Crystal record: AuCo3Sn4 (P2/m)

This crystal was built from AuCu3Sn4 (P2/m; itself made from SnCu by substitution) by replacing Cu by Ni, then replacing Ni by Co.

GPAW relaxed the cell in PBEsol, with GPAW's PBE PAW data sets, plane waves to 650 eV, Gaussian smearing of 0.1 eV. That geometry also served for r2SCAN (VASP). A copy was also relaxed with the machine-learned potential PET-OMat-S.

Computing times, on virtual CPUs of a shared server
Method | k-points | One run
PBEsol (GPAW) | 7×9×5 | 2.2 min on 8 CPUs
r2SCAN (VASP) | 7×9×5 | not given
PET-OMat-S | n/a | under 1 s on 1 CPU
One run is the wall time to compute the 8-atom cell from scratch, at fixed geometry with those k-points, plus any analysis of its bands, orbitals and charges, which differs between methods.

The density of states is a broadened average over interpolated bands, and can be 20% or more from the value at the Fermi level itself. The properties listed below are for a state with no moment on Co.

Formation energy (eV/atom): PBEsol gives −0.116, PET-OMat-S gives −0.066
Volume per atom (Å³): PBEsol gives 17.74, PET-OMat-S gives 18.61
Bulk modulus (GPa): PET-OMat-S gives 104
Density of states within 0.4 eV of E_F (states/eV per atom): PBEsol gives 0.75, r2SCAN gives 0.68

It has no band gap in PBEsol, and the states at the Fermi level are mainly Co d. Local-orbital PBE in the program CP2K disagrees on the formation energy, giving 0.068 eV/atom.

At 0 K, PET-OMat-S finds no imaginary vibration in a supercell of 32 atoms.

data_AuCo3Sn4
_symmetry_space_group_name_H-M 'P2/m'
_symmetry_Int_Tables_number 10
_cell_length_a 5.225
_cell_length_b 3.91
_cell_length_c 6.948
_cell_angle_alpha 90
_cell_angle_beta 90.92
_cell_angle_gamma 90
loop_
_atom_site_label
_atom_site_fract_x
_atom_site_fract_y
_atom_site_fract_z
Co1 0 0 0
Co2 0.5 0 0
Co3 0 0.5 0.5
Sn1 0.218 0 0.6855
Sn2 0.2461 0.5 0.1506
Au1 0.5 0.5 0.5